Relaxed structures: ZrTi2Sn2Se10

In a sheet of ZrTi2Sn2Se10, one Sn atom in 6 was replaced by Ga or Pb. All runs used one cell of 45 atoms, in which the atoms and the in-plane lattice relaxed.

A sheet of ZrTi2Sn2Se10, relaxed in r2SCAN:
45
Lattice="1.2723 -11.1104 0 15.5121 7.4044 0 0 0 16.2673" pbc="T T F"
Se 9.459 -6.421 6.535
Se 12.601 -4.185 6.53
Se 9.035 -2.717 6.535
Se 15.521 -1.975 6.514
Se 12.177 -0.482 6.53
Se 8.611 0.986 6.535
Se 15.097 1.729 6.514
Se 11.753 3.222 6.53
Se 14.673 5.432 6.514
Se 6.269 -8.662 6.678
Se 3.104 -7.149 6.731
Se 5.845 -4.959 6.678
Se 2.68 -3.445 6.731
Se 5.421 -1.255 6.678
Se 2.255 0.258 6.731
Ti 13.444 -2.212 7.949
Ti 13.02 1.491 7.949
Ti 12.596 5.194 7.949
Zr 0.848 -7.407 8.134
Sn 7.266 -6.672 8.15
Sn 10.366 -4.441 8.118
Zr 0.424 -3.703 8.134
Sn 6.842 -2.968 8.15
Sn 9.942 -0.737 8.118
Zr 0 0 8.134
Sn 6.418 0.735 8.15
Sn 9.518 2.966 8.118
Ti 4.188 -8.9 8.318
Ti 3.764 -5.197 8.318
Ti 3.34 -1.494 8.318
Se 14.529 -3.964 9.536
Se 14.105 -0.261 9.536
Se 13.681 3.443 9.536
Se 11.363 -2.451 9.59
Se 10.939 1.253 9.59
Se 10.515 4.956 9.59
Se 5.031 -6.928 9.737
Se 8.173 -4.692 9.732
Se 4.607 -3.224 9.737
Se 7.749 -0.989 9.732
Se 4.183 0.479 9.737
Se 7.325 2.715 9.732
Se 2.112 -9.138 9.753
Se 1.687 -5.435 9.753
Se 1.263 -1.731 9.753

A sheet of ZrTi2Sn2Se10, relaxed in PBEsol:
45
Lattice="1.252 -10.9332 0 15.3069 7.2912 0 0 0 16.2673" pbc="T T F"
Se 9.331 -6.316 6.519
Se 12.449 -4.113 6.499
Se 8.914 -2.671 6.519
Se 15.353 -1.934 6.48
Se 12.032 -0.468 6.499
Se 8.497 0.973 6.519
Se 14.935 1.71 6.48
Se 11.615 3.176 6.499
Se 14.518 5.355 6.48
Se 6.113 -8.53 6.683
Se 3.069 -7.033 6.741
Se 5.695 -4.886 6.683
Se 2.652 -3.389 6.741
Se 5.278 -1.242 6.683
Se 2.234 0.256 6.741
Ti 13.302 -2.169 7.901
Ti 12.884 1.475 7.901
Ti 12.467 5.12 7.901
Zr 0.835 -7.289 8.134
Sn 7.159 -6.565 8.141
Sn 10.235 -4.366 8.126
Zr 0.417 -3.644 8.134
Sn 6.742 -2.92 8.141
Sn 9.817 -0.722 8.126
Zr 0 0 8.134
Sn 6.324 0.724 8.141
Sn 9.4 2.923 8.126
Ti 4.092 -8.762 8.367
Ti 3.675 -5.117 8.367
Ti 3.257 -1.473 8.367
Se 14.325 -3.898 9.527
Se 13.907 -0.254 9.527
Se 13.49 3.391 9.527
Se 11.281 -2.4 9.584
Se 10.864 1.244 9.584
Se 10.446 4.888 9.584
Se 8.062 -4.615 9.749
Se 7.645 -0.971 9.749
Se 7.227 2.674 9.749
Se 2.041 -8.997 9.787
Se 4.944 -6.818 9.768
Se 1.624 -5.352 9.787
Se 4.527 -3.174 9.768
Se 1.206 -1.708 9.787
Se 4.109 0.471 9.768

A sheet of ZrTi2Sn2Se10, relaxed in HSE06:
45
Lattice="1.2673 -11.0667 0 15.4393 7.374 0 0 0 16.2673" pbc="T T F"
Se 9.419 -6.396 6.546
Se 12.55 -4.169 6.539
Se 8.996 -2.707 6.546
Se 15.441 -1.969 6.52
Se 12.127 -0.48 6.539
Se 8.574 0.982 6.546
Se 15.018 1.72 6.52
Se 11.705 3.209 6.539
Se 14.596 5.409 6.52
Se 6.24 -8.629 6.679
Se 3.09 -7.121 6.723
Se 5.818 -4.94 6.679
Se 2.668 -3.432 6.723
Se 5.395 -1.251 6.679
Se 2.245 0.257 6.723
Ti 13.379 -2.205 7.965
Ti 12.956 1.484 7.965
Ti 12.534 5.173 7.965
Zr 0.845 -7.378 8.134
Sn 7.231 -6.647 8.149
Sn 10.321 -4.424 8.119
Zr 0.422 -3.689 8.134
Sn 6.808 -2.958 8.149
Sn 9.898 -0.735 8.119
Zr 0 0 8.134
Sn 6.386 0.731 8.149
Sn 9.476 2.954 8.119
Ti 4.173 -8.865 8.302
Ti 3.75 -5.176 8.302
Ti 3.328 -1.488 8.302
Se 14.462 -3.95 9.544
Se 14.039 -0.261 9.544
Se 13.617 3.428 9.544
Se 11.311 -2.442 9.589
Se 10.889 1.247 9.589
Se 10.467 4.936 9.589
Se 2.111 -9.101 9.748
Se 5.002 -6.902 9.728
Se 1.688 -5.413 9.748
Se 8.133 -4.675 9.721
Se 4.579 -3.213 9.728
Se 1.266 -1.724 9.748
Se 7.71 -0.986 9.721
Se 4.157 0.476 9.728
Se 7.288 2.703 9.721

Ga substituting for Sn in a sheet of ZrTi2Sn2Se10, 1 in 6, relaxed in r2SCAN:
45
Lattice="1.2607 -11.0091 0 15.4976 7.3515 0 0 0 16.2673" pbc="T T F"
Se 8.613 0.986 6.436
Se 9.409 -6.354 6.507
Se 12.574 -4.137 6.498
Se 8.99 -2.693 6.507
Se 15.51 -1.962 6.514
Se 12.166 -0.47 6.491
Se 15.086 1.728 6.489
Se 11.745 3.208 6.491
Se 14.665 5.418 6.514
Se 3.122 -7.097 6.748
Se 5.829 -4.909 6.708
Se 2.697 -3.391 6.748
Se 5.4 -1.144 6.774
Se 2.245 0.257 6.784
Se 5.002 2.335 6.774
Ti 13.411 -2.168 7.924
Ti 13.028 1.492 7.923
Ti 12.573 5.143 7.924
Ga 6.625 0.759 7.956
Zr 0.877 -7.348 8.114
Sn 10.326 -4.394 8.083
Zr 0.454 -3.653 8.114
Sn 9.893 -0.718 8.066
Sn 9.475 2.935 8.066
Sn 7.239 -6.644 8.195
Zr 16.752 -3.658 8.206
Sn 6.81 -2.901 8.195
Ti 3.757 -5.147 8.316
Ti 4.246 -8.882 8.42
Ti 3.389 -1.397 8.42
Se 14.463 -3.921 9.545
Se 14.081 -0.237 9.521
Se 10.932 1.252 9.54
Se 13.663 3.414 9.521
Se 11.337 -2.407 9.562
Se 7.695 -0.86 9.648
Se 7.302 2.578 9.648
Se 10.499 4.908 9.562
Se 8.172 -4.641 9.743
Se 2.057 -9.039 9.802
Se 5.009 -6.853 9.795
Se 1.676 -5.385 9.759
Se 4.591 -3.201 9.795
Se 1.221 -1.739 9.802
Se 4.078 0.467 9.864

Ga substituting for Sn in a sheet of ZrTi2Sn2Se10, 1 in 6, relaxed in PBEsol:
45
Lattice="1.242 -10.8461 0 15.2582 7.2415 0 0 0 16.2673" pbc="T T F"
Se 8.455 0.968 6.431
Se 9.267 -6.259 6.49
Se 12.401 -4.074 6.462
Se 8.854 -2.655 6.49
Se 15.317 -1.931 6.487
Se 11.992 -0.459 6.462
Se 14.899 1.706 6.461
Se 11.577 3.158 6.462
Se 14.484 5.344 6.487
Se 5.675 -4.844 6.708
Se 3.091 -6.992 6.764
Se 2.672 -3.337 6.764
Se 5.253 -1.136 6.764
Se 2.224 0.255 6.793
Se 4.86 2.294 6.764
Ti 13.237 -2.133 7.874
Ti 12.864 1.473 7.876
Ti 12.412 5.07 7.874
Ga 6.47 0.741 7.974
Zr 0.863 -7.239 8.123
Sn 10.178 -4.329 8.095
Zr 0.446 -3.599 8.123
Sn 9.737 -0.702 8.077
Sn 9.327 2.885 8.077
Sn 7.12 -6.545 8.177
Zr 16.497 -3.605 8.209
Sn 6.698 -2.861 8.177
Ti 3.671 -5.074 8.372
Ti 4.145 -8.742 8.456
Ti 3.303 -1.393 8.456
Se 14.225 -3.865 9.532
Se 13.852 -0.236 9.512
Se 10.826 1.24 9.536
Se 13.44 3.361 9.512
Se 11.227 -2.36 9.557
Se 10.403 4.837 9.557
Se 7.556 -0.841 9.666
Se 7.17 2.527 9.666
Se 2.003 -8.909 9.836
Se 4.918 -6.753 9.828
Se 1.615 -5.309 9.798
Se 8.043 -4.573 9.755
Se 4.506 -3.156 9.828
Se 1.179 -1.715 9.836
Se 4.053 0.464 9.867

Ga substituting for Sn in a sheet of ZrTi2Sn2Se10, 1 in 6, relaxed in HSE06:
45
Lattice="1.2545 -10.9553 0 15.4308 7.3166 0 0 0 16.2673" pbc="T T F"
Se 8.58 0.983 6.444
Se 9.372 -6.322 6.512
Se 12.531 -4.115 6.51
Se 8.955 -2.678 6.512
Se 15.433 -1.953 6.523
Se 12.123 -0.466 6.502
Se 15.014 1.719 6.498
Se 11.704 3.195 6.502
Se 14.592 5.391 6.523
Se 3.106 -7.062 6.741
Se 5.798 -4.886 6.706
Se 2.683 -3.374 6.741
Se 5.371 -1.147 6.761
Se 2.232 0.256 6.774
Se 4.973 2.331 6.761
Ti 13.35 -2.154 7.949
Ti 12.967 1.485 7.94
Ti 12.517 5.116 7.949
Ga 6.58 0.754 7.956
Zr 0.874 -7.312 8.119
Sn 10.286 -4.372 8.078
Zr 0.453 -3.635 8.119
Sn 9.848 -0.713 8.068
Sn 9.432 2.921 8.068
Sn 7.205 -6.612 8.188
Zr 16.676 -3.64 8.208
Sn 6.779 -2.886 8.188
Ti 3.747 -5.12 8.309
Ti 4.226 -8.839 8.398
Ti 3.373 -1.39 8.398
Se 14.022 -0.234 9.535
Se 10.887 1.247 9.541
Se 13.606 3.398 9.535
Se 14.402 -3.9 9.561
Se 11.288 -2.395 9.562
Se 7.66 -0.86 9.639
Se 7.267 2.569 9.639
Se 10.454 4.885 9.562
Se 8.134 -4.618 9.725
Se 2.059 -8.994 9.8
Se 4.983 -6.822 9.787
Se 1.679 -5.357 9.76
Se 4.566 -3.184 9.787
Se 1.227 -1.729 9.8
Se 4.064 0.465 9.844

Pb substituting for Sn in a sheet of ZrTi2Sn2Se10, 1 in 6, relaxed in r2SCAN:
45
Lattice="1.2752 -11.136 0 15.5609 7.423 0 0 0 16.2673" pbc="T T F"
Se 8.781 1.006 6.427
Se 9.478 -6.431 6.525
Se 12.637 -4.194 6.533
Se 9.054 -2.729 6.525
Se 15.579 -1.985 6.527
Se 12.247 -0.481 6.517
Se 15.146 1.734 6.524
Se 11.821 3.237 6.517
Se 14.727 5.455 6.527
Se 6.187 -8.609 6.658
Se 5.854 -4.971 6.692
Se 5.356 -1.351 6.658
Se 3.103 -7.16 6.756
Se 2.68 -3.46 6.756
Se 2.262 0.259 6.777
Ti 13.477 -2.201 7.935
Ti 12.631 5.191 7.935
Pb 6.491 0.743 8.002
Ti 13.101 1.5 7.974
Zr 0.867 -7.426 8.138
Sn 10.398 -4.45 8.108
Zr 0.441 -3.706 8.138
Sn 10.002 -0.745 8.082
Sn 9.575 2.987 8.082
Sn 7.282 -6.677 8.16
Zr 16.797 -3.717 8.17
Sn 6.859 -2.986 8.16
Ti 3.764 -5.21 8.339
Ti 4.19 -8.963 8.388
Ti 3.331 -1.457 8.388
Se 14.562 -3.973 9.543
Se 14.142 -0.258 9.537
Se 13.717 3.448 9.537
Se 11.402 -2.458 9.578
Se 10.966 1.256 9.558
Se 10.552 4.972 9.578
Se 5.054 -6.944 9.75
Se 8.21 -4.701 9.734
Se 4.629 -3.229 9.75
Se 7.814 -1.012 9.71
Se 7.383 2.752 9.71
Se 2.08 -9.151 9.78
Se 1.687 -5.448 9.767
Se 1.233 -1.752 9.78
Se 4.119 0.472 9.792

Pb substituting for Sn in a sheet of ZrTi2Sn2Se10, 1 in 6, relaxed in PBEsol:
45
Lattice="1.2505 -10.9201 0 15.366 7.2913 0 0 0 16.2673" pbc="T T F"
Se 8.683 0.994 6.391
Se 9.344 -6.295 6.513
Se 12.489 -4.101 6.504
Se 8.929 -2.676 6.513
Se 15.416 -1.929 6.498
Se 12.118 -0.456 6.483
Se 14.993 1.717 6.494
Se 11.701 3.184 6.483
Se 14.581 5.364 6.498
Se 5.99 -8.409 6.655
Se 3.036 -7.004 6.739
Se 5.708 -4.878 6.716
Se 2.625 -3.411 6.739
Se 5.184 -1.375 6.655
Se 2.235 0.256 6.762
Ti 13.338 -2.146 7.896
Ti 12.982 1.487 7.932
Ti 12.507 5.105 7.896
Pb 6.38 0.731 7.975
Sn 10.266 -4.356 8.124
Sn 9.879 -0.718 8.075
Sn 9.461 2.932 8.075
Zr 0.849 -7.287 8.156
Sn 7.182 -6.55 8.185
Zr 0.43 -3.63 8.156
Zr 16.584 -3.633 8.171
Sn 6.765 -2.916 8.185
Ti 4.1 -8.786 8.409
Ti 3.664 -5.112 8.365
Ti 3.258 -1.435 8.409
Se 14.371 -3.886 9.547
Se 13.95 -0.244 9.541
Se 10.902 1.248 9.546
Se 13.534 3.391 9.541
Se 11.335 -2.389 9.576
Se 10.501 4.89 9.576
Se 7.736 -0.972 9.728
Se 7.316 2.695 9.728
Se 2.019 -8.978 9.816
Se 4.952 -6.81 9.777
Se 1.631 -5.345 9.812
Se 8.112 -4.603 9.774
Se 4.535 -3.167 9.777
Se 1.187 -1.718 9.816
Se 4.055 0.464 9.81

Pb substituting for Sn in a sheet of ZrTi2Sn2Se10, 1 in 6, relaxed in HSE06:
45
Lattice="1.2698 -11.0887 0 15.4858 7.3904 0 0 0 16.2673" pbc="T T F"
Se 8.746 1.001 6.426
Se 9.432 -6.404 6.537
Se 12.583 -4.176 6.547
Se 9.01 -2.718 6.537
Se 15.495 -1.98 6.535
Se 12.197 -0.481 6.525
Se 15.065 1.725 6.527
Se 11.773 3.226 6.525
Se 14.646 5.432 6.535
Se 6.159 -8.575 6.662
Se 3.092 -7.132 6.749
Se 5.826 -4.95 6.694
Se 2.67 -3.442 6.749
Se 5.331 -1.343 6.662
Se 2.25 0.258 6.773
Ti 13.41 -2.192 7.961
Pb 6.469 0.741 7.971
Ti 13.036 1.493 7.982
Ti 12.567 5.167 7.961
Zr 0.867 -7.395 8.136
Sn 10.352 -4.432 8.109
Zr 0.442 -3.689 8.136
Sn 9.958 -0.744 8.078
Sn 9.532 2.976 8.078
Sn 7.243 -6.648 8.165
Zr 16.713 -3.703 8.173
Sn 6.822 -2.975 8.165
Ti 3.749 -5.188 8.322
Ti 4.172 -8.932 8.377
Ti 3.314 -1.445 8.377
Se 14.074 -0.255 9.544
Se 13.652 3.43 9.544
Se 14.492 -3.957 9.558
Se 11.345 -2.447 9.58
Se 10.913 1.25 9.55
Se 10.498 4.949 9.58
Se 5.025 -6.916 9.743
Se 8.172 -4.681 9.726
Se 4.601 -3.216 9.743
Se 7.766 -0.994 9.687
Se 7.341 2.724 9.687
Se 2.076 -9.11 9.778
Se 1.69 -5.424 9.761
Se 1.232 -1.745 9.778
Se 4.092 0.469 9.783
